Relaxed structures: FeNi5As

Hydrostatic pressure was applied to FeNi5As. The atoms and the lattice relaxed at each pressure.

FeNi5As (P4/mmm), spin-polarized, relaxed in LDA (Quantum ESPRESSO):
{"group": "P4/mmm", "cell": {"a": 3.517, "c": 6.416}, "sites": [["As", "1d", 0.5, 0.5, 0.5], ["Fe", "1a", 0, 0, 0], ["Ni", "1c", 0.5, 0.5, 0], ["Ni", "4i", 0, 0.5, 0.2631]]}

FeNi5As (P4/mmm), spin-polarized, relaxed in LAK (VASP):
{"group": "P4/mmm", "cell": {"a": 3.679, "c": 6.508}, "sites": [["As", "1d", 0.5, 0.5, 0.5], ["Fe", "1a", 0, 0, 0], ["Ni", "1c", 0.5, 0.5, 0], ["Ni", "4i", 0, 0.5, 0.265]]}

FeNi5As (P4/mmm), at 2.5 GPa, spin-polarized, relaxed in PBEsol (VASP):
{"group": "P4/mmm", "cell": {"a": 3.555, "c": 6.387}, "sites": [["As", "1d", 0.5, 0.5, 0.5], ["Fe", "1a", 0, 0, 0], ["Ni", "1c", 0.5, 0.5, 0], ["Ni", "4i", 0, 0.5, 0.2658]]}

FeNi5As (P4/mmm), at 5 GPa, spin-polarized, relaxed in PBEsol (VASP):
{"group": "P4/mmm", "cell": {"a": 3.54, "c": 6.366}, "sites": [["As", "1d", 0.5, 0.5, 0.5], ["Fe", "1a", 0, 0, 0], ["Ni", "1c", 0.5, 0.5, 0], ["Ni", "4i", 0, 0.5, 0.266]]}

FeNi5As (P4/mmm), at 7.5 GPa, spin-polarized, relaxed in PBEsol (VASP):
{"group": "P4/mmm", "cell": {"a": 3.526, "c": 6.346}, "sites": [["As", "1d", 0.5, 0.5, 0.5], ["Fe", "1a", 0, 0, 0], ["Ni", "1c", 0.5, 0.5, 0], ["Ni", "4i", 0, 0.5, 0.2662]]}

FeNi5As (P4/mmm), at 7.5 GPa, spin-polarized, relaxed in LDA (Quantum ESPRESSO):
{"group": "P4/mmm", "cell": {"a": 3.476, "c": 6.356}, "sites": [["As", "1d", 0.5, 0.5, 0.5], ["Fe", "1a", 0, 0, 0], ["Ni", "1c", 0.5, 0.5, 0], ["Ni", "4i", 0, 0.5, 0.2638]]}

FeNi5As (P4/mmm), at 7.5 GPa, spin-polarized, relaxed in LAK (VASP):
{"group": "P4/mmm", "cell": {"a": 3.628, "c": 6.384}, "sites": [["As", "1d", 0.5, 0.5, 0.5], ["Fe", "1a", 0, 0, 0], ["Ni", "1c", 0.5, 0.5, 0], ["Ni", "4i", 0, 0.5, 0.2686]]}
